Relaxed structures: TiAs2S6

Biaxial strain was applied to TiAs2S6 in the (0001) plane. Positive strain is tensile. Indices refer to the conventional cell of the ordered crystal (R3). The atoms and the rest of the lattice relaxed, so that the only stress is the imposed one.

TiAs2S6 (R3), relaxed in BEEF-vdW (VASP):
{"group": "R3", "cell": {"a": 6.317, "c": 20.681}, "sites": [["As", "3a", 0, 0, 0.2753], ["As", "3a", 0, 0, 0.3912], ["S", "9b", 0.0283, 0.2998, 0.0814], ["S", "9b", 0.0283, 0.7293, 0.9187], ["Ti", "3a", 0, 0, 0.0001]]}

TiAs2S6 (R3), relaxed in LDA (CP2K):
{"group": "R3", "cell": {"a": 6.138, "c": 18.526}, "sites": [["As", "3a", 0, 0, 0.6039], ["As", "3a", 0, 0, 0.731], ["S", "9b", 0.0571, 0.3716, 0.5776], ["S", "9b", 0.0591, 0.6842, 0.7554], ["Ti", "3a", 0, 0, 0.9993]]}

TiAs2S6 (R3), -1.5% biaxial strain in the (0001) plane, relaxed in HSE06+D3 (VASP):
{"group": "R3", "cell": {"a": 6.096, "c": 19.922}, "sites": [["As", "3a", 0, 0, 0.2744], ["As", "3a", 0, 0, 0.3921], ["S", "9b", 0.0183, 0.7194, 0.9166], ["S", "9b", 0.0183, 0.2997, 0.0835], ["Ti", "3a", 0, 0, 0.0001]]}

TiAs2S6 (R3), -1.5% biaxial strain in the (0001) plane, relaxed in rVV10 (our DFT code):
{"group": "R3", "cell": {"a": 6.186, "c": 19.325}, "sites": [["As", "3a", 0, 0, 0.2706], ["As", "3a", 0, 0, 0.3955], ["S", "9b", 0.01, 0.7145, 0.9129], ["S", "9b", 0.0108, 0.2971, 0.0873], ["Ti", "3a", 0, 0, 0.0001]]}

TiAs2S6 (R3), -1.5% biaxial strain in the (0001) plane, relaxed in r2SCAN+D3(BJ) (our DFT code):
{"group": "R3", "cell": {"a": 6.091, "c": 19.227}, "sites": [["As", "3a", 0, 0, 0.2717], ["As", "3a", 0, 0, 0.3944], ["S", "9b", 0.0105, 0.7105, 0.9142], ["S", "9b", 0.0114, 0.3014, 0.086], ["Ti", "3a", 0, 0, 0.0002]]}

TiAs2S6 (R3), -0.75% biaxial strain in the (0001) plane, relaxed in HSE06+D3 (VASP):
{"group": "R3", "cell": {"a": 6.143, "c": 19.902}, "sites": [["As", "3a", 0, 0, 0.6079], ["As", "3a", 0, 0, 0.7257], ["S", "9b", 0.0556, 0.3664, 0.5832], ["S", "9b", 0.0566, 0.6893, 0.75], ["Ti", "3a", 0, 0, 0.9999]]}

TiAs2S6 (R3), -0.75% biaxial strain in the (0001) plane, relaxed in rVV10 (our DFT code):
{"group": "R3", "cell": {"a": 6.233, "c": 19.297}, "sites": [["As", "3a", 0, 0, 0.2705], ["As", "3a", 0, 0, 0.3956], ["S", "9b", 0.0144, 0.7187, 0.9129], ["S", "9b", 0.0152, 0.2976, 0.0874], ["Ti", "3a", 0, 0, 0.0002]]}

TiAs2S6 (R3), -0.75% biaxial strain in the (0001) plane, relaxed in r2SCAN+D3(BJ) (our DFT code):
{"group": "R3", "cell": {"a": 6.138, "c": 19.215}, "sites": [["As", "3a", 0, 0, 0.2717], ["As", "3a", 0, 0, 0.3945], ["S", "9b", 0.0148, 0.7143, 0.9142], ["S", "9b", 0.0158, 0.3017, 0.086], ["Ti", "3a", 0, 0, 0.0001]]}

TiAs2S6 (R3), +0.75% biaxial strain in the (0001) plane, relaxed in HSE06+D3 (VASP):
{"group": "R3", "cell": {"a": 6.236, "c": 19.877}, "sites": [["As", "3a", 0, 0, 0.2742], ["As", "3a", 0, 0, 0.3922], ["S", "9b", 0.031, 0.3014, 0.0834], ["S", "9b", 0.0311, 0.7308, 0.9167], ["Ti", "3a", 0, 0, 0.0001]]}

TiAs2S6 (R3), +0.75% biaxial strain in the (0001) plane, relaxed in rVV10 (our DFT code):
{"group": "R3", "cell": {"a": 6.327, "c": 19.249}, "sites": [["As", "3a", 0, 0, 0.2702], ["As", "3a", 0, 0, 0.3957], ["S", "9b", 0.0231, 0.727, 0.9127], ["S", "9b", 0.0238, 0.2984, 0.0875], ["Ti", "3a", 0, 0, 0.0003]]}

TiAs2S6 (R3), +0.75% biaxial strain in the (0001) plane, relaxed in r2SCAN+D3(BJ) (our DFT code):
{"group": "R3", "cell": {"a": 6.23, "c": 19.185}, "sites": [["As", "3a", 0, 0, 0.2716], ["As", "3a", 0, 0, 0.3945], ["S", "9b", 0.0234, 0.7222, 0.9142], ["S", "9b", 0.0243, 0.3027, 0.0861], ["Ti", "3a", 0, 0, 0.0002]]}

TiAs2S6 (R3), +1.5% biaxial strain in the (0001) plane, relaxed in HSE06+D3 (VASP):
{"group": "R3", "cell": {"a": 6.282, "c": 19.876}, "sites": [["As", "3a", 0, 0, 0.6077], ["As", "3a", 0, 0, 0.7258], ["S", "9b", 0.0665, 0.3648, 0.5833], ["S", "9b", 0.0677, 0.702, 0.7499], ["Ti", "3a", 0, 0, 0.9999]]}

TiAs2S6 (R3), +1.5% biaxial strain in the (0001) plane, relaxed in rVV10 (our DFT code):
{"group": "R3", "cell": {"a": 6.374, "c": 19.229}, "sites": [["As", "3a", 0, 0, 0.6043], ["As", "3a", 0, 0, 0.7299], ["S", "9b", 0.0625, 0.3678, 0.5791], ["S", "9b", 0.0644, 0.6941, 0.754], ["Ti", "3a", 0, 0, 0.9996]]}

TiAs2S6 (R3), +1.5% biaxial strain in the (0001) plane, relaxed in r2SCAN+D3(BJ) (our DFT code):
{"group": "R3", "cell": {"a": 6.277, "c": 19.174}, "sites": [["As", "3a", 0, 0, 0.2715], ["As", "3a", 0, 0, 0.3946], ["S", "9b", 0.0277, 0.7261, 0.9142], ["S", "9b", 0.0285, 0.3032, 0.0861], ["Ti", "3a", 0, 0, 0.0002]]}

TiAs2S6 (R3), +1.5% biaxial strain in the (0001) plane, relaxed in BEEF-vdW (VASP):
{"group": "R3", "cell": {"a": 6.412, "c": 20.638}, "sites": [["As", "3a", 0, 0, 0.2752], ["As", "3a", 0, 0, 0.3914], ["S", "9b", 0.0325, 0.402, 0.7481], ["S", "9b", 0.0333, 0.6303, 0.5853], ["Ti", "3a", 0, 0, 0.0001]]}

TiAs2S6 (R3), +1.5% biaxial strain in the (0001) plane, relaxed in LDA (CP2K):
{"group": "R3", "cell": {"a": 6.23, "c": 18.498}, "sites": [["As", "3a", 0, 0, 0.6039], ["As", "3a", 0, 0, 0.7313], ["S", "9b", 0.065, 0.3707, 0.5775], ["S", "9b", 0.068, 0.6932, 0.7554], ["Ti", "3a", 0, 0, 0.9991]]}

TiAs2S6 (R3), +1.5% biaxial strain in the (0001) plane, other dimensions held, relaxed in HSE06+D3 (VASP):
{"group": "R3", "cell": {"a": 6.282, "c": 19.892}, "sites": [["As", "3a", 0, 0, 0.6078], ["As", "3a", 0, 0, 0.7258], ["S", "9b", 0.0663, 0.3647, 0.5834], ["S", "9b", 0.0678, 0.7019, 0.7499], ["Ti", "3a", 0, 0, 0.9998]]}

TiAs2S6 (R3), +1.5% biaxial strain in the (0001) plane, other dimensions held, relaxed in rVV10 (our DFT code):
{"group": "R3", "cell": {"a": 6.374, "c": 19.272}, "sites": [["As", "3a", 0, 0, 0.6044], ["As", "3a", 0, 0, 0.7297], ["S", "9b", 0.0627, 0.3679, 0.5793], ["S", "9b", 0.0646, 0.6943, 0.7539], ["Ti", "3a", 0, 0, 0.9996]]}

TiAs2S6 (R3), +1.5% biaxial strain in the (0001) plane, other dimensions held, relaxed in r2SCAN+D3(BJ) (our DFT code):
{"group": "R3", "cell": {"a": 6.277, "c": 19.199}, "sites": [["As", "3a", 0, 0, 0.2715], ["As", "3a", 0, 0, 0.3944], ["S", "9b", 0.0278, 0.7263, 0.9142], ["S", "9b", 0.0285, 0.3033, 0.086], ["Ti", "3a", 0, 0, 0.0003]]}
